Relaxed structures: Ag4SnBi

One point defect at a time was put into Ag4SnBi: Ag vacancy; Sn vacancy; H interstitial. The perfect cell has 24 atoms. Its lattice was held, and the atoms relaxed.

A neutral Ag vacancy in Ag4SnBi (F-43m), 24-atom cell, relaxed in r2SCAN (our DFT code):
{"group": "R3m", "cell": {"a": 11.288, "c": 13.825}, "sites": [["Ag", "9b", 0.0067, 0.5033, 0.6265], ["Ag", "9b", 0.0829, 0.1657, 0.7823], ["Ag", "9b", 0.1666, 0.0833, 0.4638], ["Ag", "18c", 0.0001, 0.2489, 0.1281], ["Bi", "3a", 0, 0, 0.2636], ["Bi", "9b", 0.0088, 0.5044, 0.2539], ["Sn", "3a", 0, 0, 0.976], ["Sn", "9b", 0.1688, 0.3375, 0.3292]]}

A neutral Ag vacancy in Ag4SnBi (F-43m), 24-atom cell, relaxed in PBEsol (our DFT code):
{"group": "R3m", "cell": {"a": 11.146, "c": 13.652}, "sites": [["Ag", "9b", 0.0011, 0.5006, 0.6255], ["Ag", "9b", 0.0828, 0.1656, 0.7831], ["Ag", "9b", 0.166, 0.083, 0.4656], ["Ag", "18c", 0.0002, 0.2496, 0.1258], ["Bi", "3a", 0, 0, 0.2591], ["Bi", "9b", 0.0025, 0.5012, 0.2504], ["Sn", "3a", 0, 0, 0.9915], ["Sn", "9b", 0.1691, 0.3381, 0.332]]}

A neutral Ag vacancy in Ag4SnBi (F-43m), 24-atom cell, relaxed in LDA (CP2K):
{"group": "R3m", "cell": {"a": 11.077, "c": 13.567}, "sites": [["Ag", "9b", 0.0034, 0.5017, 0.6257], ["Ag", "9b", 0.0828, 0.1656, 0.7832], ["Ag", "9b", 0.166, 0.083, 0.464], ["Ag", "18c", 0.0002, 0.2494, 0.1266], ["Bi", "3a", 0, 0, 0.2588], ["Bi", "9b", 0.0055, 0.5027, 0.2511], ["Sn", "3a", 0, 0, 0.9888], ["Sn", "9b", 0.1695, 0.339, 0.332]]}

A neutral Sn vacancy in Ag4SnBi (F-43m), 24-atom cell, relaxed in r2SCAN (our DFT code):
{"group": "R3", "cell": {"a": 11.288, "c": 13.825}, "sites": [["Ag", "3a", 0, 0, 0.6224], ["Ag", "9b", 0.0173, 0.7312, 0.1342], ["Ag", "9b", 0.0792, 0.1697, 0.7899], ["Ag", "9b", 0.1167, 0.443, 0.7933], ["Ag", "9b", 0.1599, 0.0184, 0.4579], ["Ag", "9b", 0.1669, 0.3376, 0.963], ["Bi", "3a", 0, 0, 0.2672], ["Bi", "9b", 0.1852, 0.8085, 0.5982], ["Sn", "9b", 0.1742, 0.3602, 0.3155]]}

A neutral Sn vacancy in Ag4SnBi (F-43m), 24-atom cell, relaxed in PBEsol (our DFT code):
{"group": "R3", "cell": {"a": 11.146, "c": 13.652}, "sites": [["Ag", "3a", 0, 0, 0.6231], ["Ag", "9b", 0.0144, 0.7381, 0.1344], ["Ag", "9b", 0.0825, 0.1682, 0.7907], ["Ag", "9b", 0.1059, 0.4318, 0.7917], ["Ag", "9b", 0.1616, 0.0373, 0.4572], ["Ag", "9b", 0.1659, 0.8318, 0.9621], ["Bi", "3a", 0, 0, 0.2506], ["Bi", "9b", 0.1764, 0.3592, 0.5907], ["Sn", "9b", 0.171, 0.8239, 0.3304]]}

A neutral Sn vacancy in Ag4SnBi (F-43m), 24-atom cell, relaxed in LDA (CP2K):
{"group": "R3", "cell": {"a": 11.077, "c": 13.567}, "sites": [["Ag", "3a", 0, 0, 0.6227], ["Ag", "9b", 0.0165, 0.7363, 0.1352], ["Ag", "9b", 0.0825, 0.1688, 0.7901], ["Ag", "9b", 0.1083, 0.4339, 0.792], ["Ag", "9b", 0.1605, 0.031, 0.4571], ["Ag", "9b", 0.1665, 0.8306, 0.9625], ["Bi", "3a", 0, 0, 0.2508], ["Bi", "9b", 0.1794, 0.3656, 0.5917], ["Sn", "9b", 0.1731, 0.8224, 0.3287]]}

A neutral H interstitial in Ag4SnBi (F-43m), 24-atom cell, relaxed in r2SCAN (our DFT code):
25
Lattice="7.9816 0 0 0 -7.9816 0 0 0 -7.9816" pbc="T T T"
Sn 7.977 -7.979 -7.934
Ag 0.998 -4.93 -7.102
Ag 7.025 -2.872 -7.053
Ag 2.856 -7.029 -6.898
Ag 4.863 -1.083 -6.925
Bi 5.878 -5.986 -6.063
Bi 1.956 -1.955 -6.026
Ag 2.98 -4.867 -5.108
Ag 6.963 -0.881 -5.069
Ag 0.833 -6.721 -4.909
Ag 5.172 -3.074 -4.906
Sn 0.098 -3.812 -4.169
Sn 3.915 -0.048 -4.067
Ag 3.033 -2.911 -3.052
Ag 1.038 -0.929 -3.112
Ag 4.737 -5.118 -2.965
Ag 6.877 -7.154 -2.865
H 6.54 -5.352 -2.631
Bi 1.993 -6.017 -1.995
Bi 5.905 -1.918 -1.967
Ag 0.841 -3.078 -1.261
Ag 2.828 -1.055 -0.952
Ag 4.824 -7.07 -0.91
Ag 6.776 -5.015 -0.829
Sn 3.863 -3.915 -0.003

A neutral H interstitial in Ag4SnBi (F-43m), 24-atom cell, relaxed in LDA (CP2K):
25
Lattice="7.8328 0 0 0 -7.8328 0 0 0 -7.8328" pbc="T T T"
Sn 7.816 -7.816 -7.796
Ag 0.983 -4.85 -6.976
Ag 6.9 -2.821 -6.913
Ag 2.813 -6.906 -6.755
Ag 4.762 -1.079 -6.808
Bi 5.777 -5.859 -5.915
Bi 1.913 -1.924 -5.911
Ag 2.918 -4.768 -5.013
Ag 6.82 -0.853 -4.981
Ag 0.819 -6.601 -4.817
Ag 5.072 -3.014 -4.811
Sn 0.081 -3.756 -4.073
Sn 3.856 -0.037 -3.98
Ag 1.016 -0.923 -3.065
Ag 2.986 -2.853 -2.983
Ag 4.655 -5.034 -2.911
Ag 6.748 -7.017 -2.801
H 6.457 -5.214 -2.623
Bi 1.919 -5.897 -1.971
Bi 5.808 -1.919 -1.935
Ag 0.828 -3.02 -1.229
Ag 4.738 -6.933 -0.892
Ag 2.761 -1.019 -0.93
Ag 6.643 -4.921 -0.822
Sn 3.8 -3.855 -0.017
